Tetragonal V4GaSi from first principles

This crystal was built from V4GaGe (P4/mmm) by replacing Ge by Si.

Method
Structure relaxed by r2SCAN in our DFT code. Relaxed separately: the hybrid HSE06 (our DFT code), PBEsol (our DFT code) and the machine-learned potential SevenNet-l3i5.

Computing times, on virtual CPUs of a shared AMD EPYC server
Method | k-points | One run
r2SCAN (our DFT code) | 11×11×4 | 28 s on 1 CPU
PBEsol (our DFT code) | 11×11×4 | 20 s on 1 CPU
v2-sregTM (VASP) | 11×11×4 | not given
SCAN (GPAW) | 11×11×4 | not given
HSE06 (our DFT code) | 9×9×3 | 41 s on 2 CPUs
SevenNet-l3i5 | n/a | under 1 s on 1 CPU
One run is the wall time to compute the 6-atom cell from scratch, at fixed geometry with those k-points, plus any analysis of its bands, orbitals and charges, which differs between methods.

HSE06 tends to make a metal's bands too wide and its moments too large, so a GGA is often nearer to measurement. The density of states is a broadened average over interpolated bands, and can be 20% or more from the value at the Fermi level itself.

Properties
Property | Method and value
Formation energy (eV/atom) | r2SCAN gives −0.363, HSE06 gives −0.422, PBEsol gives −0.368, SevenNet-l3i5 gives −0.304
Volume per atom (Å³) | r2SCAN gives 13.26, HSE06 gives 13.12, PBEsol gives 13.05, SevenNet-l3i5 gives 13.58
Bulk modulus (GPa) | HSE06 gives 195, PBEsol gives 189, SevenNet-l3i5 gives 132
Density of states at E_F (states/eV per atom) | r2SCAN gives 0.70, HSE06 gives 0.39, PBEsol gives 0.77
Shear modulus (GPa) | HSE06 gives 95, PBEsol gives 93, SevenNet-l3i5 gives 42
Debye temperature from elasticity (K) | HSE06 gives 544, PBEsol gives 537, SevenNet-l3i5 gives 369

It has no band gap in r2SCAN, and the states at the Fermi level are mainly V d. It has none in HSE06 either.

Stability
At 0 K, r2SCAN finds no imaginary vibration at the zone centre.

Structure
data_V4GaSi
_symmetry_space_group_name_H-M 'P4/mmm'
_symmetry_Int_Tables_number 123
_cell_length_a 3.124
_cell_length_b 3.124
_cell_length_c 8.152
_cell_angle_alpha 90
_cell_angle_beta 90
_cell_angle_gamma 90
loop_
_atom_site_label
_atom_site_fract_x
_atom_site_fract_y
_atom_site_fract_z
V1 0 0 0.3348
V2 0.5 0.5 0.1814
Ga1 0 0 0
Si1 0.5 0.5 0.5